Relaxed structures: SrZrSe3

Hydrostatic pressure was applied to SrZrSe3. The atoms and the lattice relaxed at each pressure.

SrZrSe3 (P63/mmc), at 0.5 GPa, relaxed in r2SCAN (VASP):
{"group": "P6_3/mmc", "cell": {"a": 7.066, "c": 6.381}, "sites": [["Se", "6h", 0.1751, 0.3501, 0.25], ["Sr", "2d", "1/3", "2/3", 0.75], ["Zr", "2a", 0, 0, 0]]}

SrZrSe3 (P63/mmc), at 0.5 GPa, relaxed in PBEsol (VASP):
{"group": "P6_3/mmc", "cell": {"a": 6.943, "c": 6.228}, "sites": [["Se", "6h", 0.1791, 0.3582, 0.25], ["Sr", "2d", "1/3", "2/3", 0.75], ["Zr", "2a", 0, 0, 0]]}

SrZrSe3 (P63/mmc), at 1 GPa, relaxed in r2SCAN (VASP):
{"group": "P6_3/mmc", "cell": {"a": 7.04, "c": 6.356}, "sites": [["Se", "6h", 0.1757, 0.3513, 0.25], ["Sr", "2d", "1/3", "2/3", 0.75], ["Zr", "2a", 0, 0, 0]]}

SrZrSe3 (P63/mmc), at 1 GPa, relaxed in PBEsol (VASP):
{"group": "P6_3/mmc", "cell": {"a": 6.921, "c": 6.204}, "sites": [["Se", "6h", 0.1796, 0.3592, 0.25], ["Sr", "2d", "1/3", "2/3", 0.75], ["Zr", "2a", 0, 0, 0]]}

SrZrSe3 (P63/mmc), at 1.5 GPa, relaxed in r2SCAN (VASP):
{"group": "P6_3/mmc", "cell": {"a": 7.016, "c": 6.332}, "sites": [["Se", "6h", 0.1762, 0.3525, 0.25], ["Sr", "2d", "1/3", "2/3", 0.75], ["Zr", "2a", 0, 0, 0]]}

SrZrSe3 (P63/mmc), at 1.5 GPa, relaxed in PBEsol (VASP):
{"group": "P6_3/mmc", "cell": {"a": 6.9, "c": 6.181}, "sites": [["Se", "6h", 0.1801, 0.3602, 0.25], ["Sr", "2d", "1/3", "2/3", 0.75], ["Zr", "2a", 0, 0, 0]]}

SrZrSe3 (P63/mmc), at 2 GPa, relaxed in r2SCAN (VASP):
{"group": "P6_3/mmc", "cell": {"a": 6.993, "c": 6.308}, "sites": [["Se", "6h", 0.1768, 0.3535, 0.25], ["Sr", "2d", "1/3", "2/3", 0.75], ["Zr", "2a", 0, 0, 0]]}

SrZrSe3 (P63/mmc), at 2 GPa, relaxed in PBEsol (VASP):
{"group": "P6_3/mmc", "cell": {"a": 6.88, "c": 6.159}, "sites": [["Se", "6h", 0.1805, 0.3611, 0.25], ["Sr", "2d", "1/3", "2/3", 0.75], ["Zr", "2a", 0, 0, 0]]}
